Relaxed structures: CaSn2O4

The amount of As in CaSn2O4 was varied, by putting it in place of one Sn atom (2-fold site) in cells of 42 and 14 atoms. In each cell the atoms and the lattice relaxed.

CaSn2O4 (Imma), relaxed in HSE06:
{"group": "Imma", "cell": {"a": 6.234, "b": 7.573, "c": 9.153}, "sites": [["Ca", "4a", 0, 0, 0], ["O", "8h", 0, 0.0702, 0.7535], ["O", "8i", 0.2463, 0.25, 0.9798], ["Sn", "4d", 0.25, 0.25, 0.75], ["Sn", "4e", 0, 0.25, 0.3721]]}

As substituting for Sn (2-fold site) in CaSn2O4 (Imma), 8.33% As, spin-polarized, relaxed in HSE06:
{"group": "Imm2", "cell": {"a": 7.604, "b": 18.583, "c": 9.279}, "sites": [["As", "2a", 0, 0, 0.6676], ["Ca", "4c", 0.2469, 0.5, 0.7497], ["Ca", "8e", 0.2473, 0.3351, 0.2483], ["O", "4c", 0.1755, 0.5, 0.9833], ["O", "4c", 0.1785, 0, 0.009], ["O", "4d", 0, 0.0798, 0.7799], ["O", "4d", 0, 0.0828, 0.234], ["O", "4d", 0, 0.2462, 0.7703], ["O", "4d", 0, 0.2513, 0.227], ["O", "4d", 0, 0.4152, 0.7645], ["O", "4d", 0, 0.4156, 0.2233], ["O", "8e", 0.1791, 0.1659, 0.994], ["O", "8e", 0.1796, 0.3329, 0.0024], ["Sn", "2b", 0, 0.5, 0.3684], ["Sn", "4d", 0, 0.0835, 0.0102], ["Sn", "4d", 0, 0.1683, 0.3785], ["Sn", "4d", 0, 0.2498, 0.9979], ["Sn", "4d", 0, 0.3306, 0.6212], ["Sn", "4d", 0, 0.4171, 0.9939]]}

As substituting for Sn (2-fold site) in CaSn2O4 (Imma), 8.33% As, spin-polarized, relaxed in PBEsol:
{"group": "Imm2", "cell": {"a": 7.465, "b": 18.654, "c": 9.259}, "sites": [["As", "2b", 0, 0.5, 0.3342], ["Ca", "4c", 0.2473, 0, 0.2501], ["Ca", "8e", 0.2473, 0.1648, 0.7518], ["O", "4c", 0.1819, 0, 0.0145], ["O", "4c", 0.1844, 0.5, 0.9932], ["O", "4d", 0, 0.0836, 0.2368], ["O", "4d", 0, 0.0857, 0.7755], ["O", "4d", 0, 0.2472, 0.7726], ["O", "4d", 0, 0.2552, 0.2305], ["O", "4d", 0, 0.4184, 0.7645], ["O", "4d", 0, 0.4189, 0.2213], ["O", "8e", 0.1851, 0.3342, 0.0045], ["O", "8e", 0.1858, 0.167, 0.9994], ["Sn", "2a", 0, 0, 0.6287], ["Sn", "4d", 0, 0.0828, 0.006], ["Sn", "4d", 0, 0.1695, 0.3814], ["Sn", "4d", 0, 0.2501, 0.0023], ["Sn", "4d", 0, 0.3313, 0.6192], ["Sn", "4d", 0, 0.4165, 0.9895]]}

As substituting for Sn (2-fold site) in CaSn2O4 (Imma), 8.33% As, spin-polarized, relaxed in r2SCAN:
{"group": "Imm2", "cell": {"a": 7.575, "b": 18.599, "c": 9.265}, "sites": [["As", "2b", 0, 0.5, 0.3334], ["Ca", "4c", 0.2469, 0, 0.2507], ["Ca", "8e", 0.2474, 0.1649, 0.7517], ["O", "4c", 0.1773, 0, 0.0162], ["O", "4c", 0.1801, 0.5, 0.9924], ["O", "4d", 0, 0.0845, 0.2364], ["O", "4d", 0, 0.0847, 0.7763], ["O", "4d", 0, 0.2485, 0.7722], ["O", "4d", 0, 0.2542, 0.2301], ["O", "4d", 0, 0.4177, 0.7652], ["O", "4d", 0, 0.4196, 0.2206], ["O", "8e", 0.1808, 0.3341, 0.005], ["O", "8e", 0.1812, 0.1671, 0.9984], ["Sn", "2a", 0, 0, 0.6298], ["Sn", "4d", 0, 0.0829, 0.0063], ["Sn", "4d", 0, 0.1696, 0.3807], ["Sn", "4d", 0, 0.2502, 0.0019], ["Sn", "4d", 0, 0.3319, 0.6195], ["Sn", "4d", 0, 0.4165, 0.9898]]}

As substituting for Sn (2-fold site) in CaSn2O4 (Imma), 25% As, spin-polarized, relaxed in HSE06:
14
Lattice="6.1314 0 0 3.0657 3.8208 -4.7663 3.0657 3.8208 4.7663" pbc="T T T"
Ca 3.066 3.806 -4.735
O 3.066 3.274 -2.453
O 6.131 3.244 -2.173
Sn 9.197 5.731 -1.137
O 1.603 1.91 -0.237
O 4.528 1.91 -0.237
Ca 6.131 3.836 0.031
O 4.607 5.731 0.244
O 7.656 5.731 0.244
As 3.066 1.91 0.821
O 6.131 4.368 2.313
Sn 7.675 5.731 2.363
Sn 10.719 5.731 2.363
O 9.197 4.397 2.594

As substituting for Sn (2-fold site) in CaSn2O4 (Imma), 25% As, spin-polarized, relaxed in PBEsol:
14
Lattice="6.1497 0 0 3.0748 3.7392 -4.7616 3.0748 3.7392 4.7616" pbc="T T T"
Ca 3.075 3.724 -4.732
O 3.075 3.256 -2.43
O 6.15 3.224 -2.183
Sn 9.224 5.609 -1.163
O 1.586 1.87 -0.225
O 4.563 1.87 -0.225
Ca 6.15 3.754 0.03
O 4.646 5.609 0.233
O 7.653 5.609 0.233
As 3.075 1.87 0.838
O 6.15 4.222 2.332
Sn 7.7 5.609 2.357
Sn 10.749 5.609 2.357
O 9.224 4.254 2.579

As substituting for Sn (2-fold site) in CaSn2O4 (Imma), 25% As, spin-polarized, relaxed in r2SCAN:
14
Lattice="6.1339 0 0 3.0669 3.7991 -4.7665 3.0669 3.7991 4.7665" pbc="T T T"
Ca 3.067 3.787 -4.734
O 3.067 3.27 -2.443
O 6.134 3.242 -2.177
Sn 9.201 5.699 -1.154
O 1.594 1.9 -0.235
O 4.539 1.9 -0.235
Ca 6.134 3.812 0.033
O 4.613 5.699 0.239
O 7.654 5.699 0.239
As 3.067 1.9 0.828
O 6.134 4.328 2.323
Sn 7.68 5.699 2.362
Sn 10.722 5.699 2.362
O 9.201 4.356 2.59
